Relaxed structures: CaPd2P2

One point defect at a time was put into CaPd2P2: P vacancy; Ca vacancy; Pd vacancy. The perfect cell has 25 atoms. Its lattice was held, and the atoms relaxed.

A neutral P vacancy in CaPd2P2 (I4/mmm), 25-atom cell, relaxed in r2SCAN (VASP):
{"group": "I4", "cell": {"a": 9.277, "c": 9.695}, "sites": [["Ca", "2a", 0, 0, 0.0004], ["Ca", "8c", 0.0954, 0.7074, 0.4992], ["P", "2a", 0, 0, 0.6078], ["P", "8c", 0.1011, 0.702, 0.1155], ["P", "8c", 0.1023, 0.7022, 0.8916], ["Pd", "4b", 0, 0.5, 0.2565], ["Pd", "8c", 0.0964, 0.2019, 0.7541], ["Pd", "8c", 0.1038, 0.2122, 0.2375]]}

A neutral P vacancy in CaPd2P2 (I4/mmm), 25-atom cell, relaxed in PBEsol (Quantum ESPRESSO):
{"group": "I4", "cell": {"a": 9.206, "c": 9.618}, "sites": [["Ca", "2a", 0, 0, 0.9996], ["Ca", "8c", 0.0966, 0.7061, 0.4999], ["P", "2a", 0, 0, 0.6084], ["P", "8c", 0.1011, 0.7015, 0.116], ["P", "8c", 0.1032, 0.7012, 0.8891], ["Pd", "4b", 0, 0.5, 0.2539], ["Pd", "8c", 0.0973, 0.2016, 0.7533], ["Pd", "8c", 0.1014, 0.2066, 0.241]]}

A neutral Ca vacancy in CaPd2P2 (I4/mmm), 25-atom cell, relaxed in r2SCAN (VASP):
{"group": "I4/m", "cell": {"a": 9.277, "c": 9.695}, "sites": [["Ca", "8h", 0.1018, 0.6996, 0.5], ["P", "4e", 0, 0, 0.3882], ["P", "16i", 0.1003, 0.6997, 0.1107], ["Pd", "4d", 0, 0.5, 0.25], ["Pd", "16i", 0.101, 0.1998, 0.2492]]}

A neutral Ca vacancy in CaPd2P2 (I4/mmm), 25-atom cell, relaxed in PBEsol (Quantum ESPRESSO):
{"group": "I4/m", "cell": {"a": 9.206, "c": 9.618}, "sites": [["Ca", "8h", 0.1015, 0.6997, 0.5], ["P", "4e", 0, 0, 0.3867], ["P", "16i", 0.1001, 0.7001, 0.1123], ["Pd", "4d", 0, 0.5, 0.25], ["Pd", "16i", 0.1008, 0.1999, 0.2493]]}

A neutral Pd vacancy in CaPd2P2 (I4/mmm), 25-atom cell, relaxed in r2SCAN (VASP):
{"group": "I-4", "cell": {"a": 9.277, "c": 9.695}, "sites": [["Ca", "2d", 0, 0.5, 0.75], ["Ca", "8g", 0.0982, 0.1944, 0.2449], ["P", "4f", 0, 0.5, 0.1386], ["P", "8g", 0.0979, 0.1982, 0.8614], ["P", "8g", 0.1003, 0.2027, 0.6379], ["Pd", "2b", 0, 0, 0.5], ["Pd", "8g", 0.1004, 0.7013, 0.0028], ["Pd", "8g", 0.1007, 0.7002, 0.4999]]}

A neutral Pd vacancy in CaPd2P2 (I4/mmm), 25-atom cell, relaxed in PBEsol (Quantum ESPRESSO):
{"group": "I-4", "cell": {"a": 9.206, "c": 9.618}, "sites": [["Ca", "2d", 0, 0.5, 0.75], ["Ca", "8g", 0.0986, 0.1949, 0.2458], ["P", "4f", 0, 0.5, 0.1371], ["P", "8g", 0.0966, 0.1962, 0.8637], ["P", "8g", 0.0999, 0.2024, 0.637], ["Pd", "2b", 0, 0, 0.5], ["Pd", "8g", 0.1005, 0.7014, 0.0028], ["Pd", "8g", 0.1012, 0.6997, 0.4999]]}
